Crystal record: Ti4AgAl5 (P4/mmm)

The starting structure is a calculated one from the Alexandria database (agm006110833).

The geometry is from r2SCAN (our DFT code, 500 eV cutoff) under symmetry constraints. Single-point runs followed with the hybrid HSE06 (our DFT code). Values from PBEsol (our DFT code) and the machine-learned potential PET-MAD-S 1.6 follow a separate relaxation.

Computing times, on virtual CPUs of a shared AMD EPYC server
Method | k-points | One run
r2SCAN (our DFT code) | 11×11×2 | 44 s on 1 CPU
r2SCAN (VASP) | 11×11×2 | not given
PBEsol (our DFT code) | 11×11×2 | 31 s on 1 CPU
r2SCAN+D3(BJ) (our DFT code) | 11×11×2 | 21 s on 1 CPU
HSE06 (our DFT code) | 10×10×2 | 47 s on 4 CPUs
PET-MAD-S 1.6 | n/a | under 1 s on 1 CPU
One run is the wall time to compute the 10-atom cell from scratch, at fixed geometry with those k-points, plus any analysis of its bands, orbitals and charges, which differs between methods.

HSE06 tends to make a metal's bands too wide and its moments too large, so a GGA is often nearer to measurement. The density of states is a broadened average over interpolated bands, and can be 20% or more from the value at the Fermi level itself.

Property | r2SCAN | HSE06 | PBEsol | PET-MAD-S 1.6
Formation energy (eV/atom) | −0.384 | n/a | −0.362 | −0.379
Volume per atom (Å³) | 16.09 | n/a | 15.81 | 16.11
Bulk modulus (GPa) | n/a | n/a | 119 | 107
Density of states at E_F (states/eV per atom) | 0.65 | 0.48 | 0.74 | n/a
Shear modulus (GPa) | n/a | n/a | 61 | 58
Debye temperature from elasticity (K) | n/a | n/a | 484 | 471
Highest phonon at Γ (cm⁻¹) | n/a | n/a | 310 | 328

It has no band gap in r2SCAN, and the states at the Fermi level are mainly Ti d. It has none in HSE06 either. The force field EAM disagrees on the shear modulus, giving 22 GPa.

At 0 K, PBEsol finds no imaginary vibration at the zone centre.

Tetragonal, P4/mmm (No. 123), with a = 2.837 Å, c = 19.993 Å
Al 1d (1/2, 1/2, 1/2), 2h (1/2, 1/2, 0.1006), 2h (1/2, 1/2, 0.2990)
Ti 2g (0, 0, 0.1978), 2g (0, 0, 0.3990)
Ag 1a (0, 0, 0)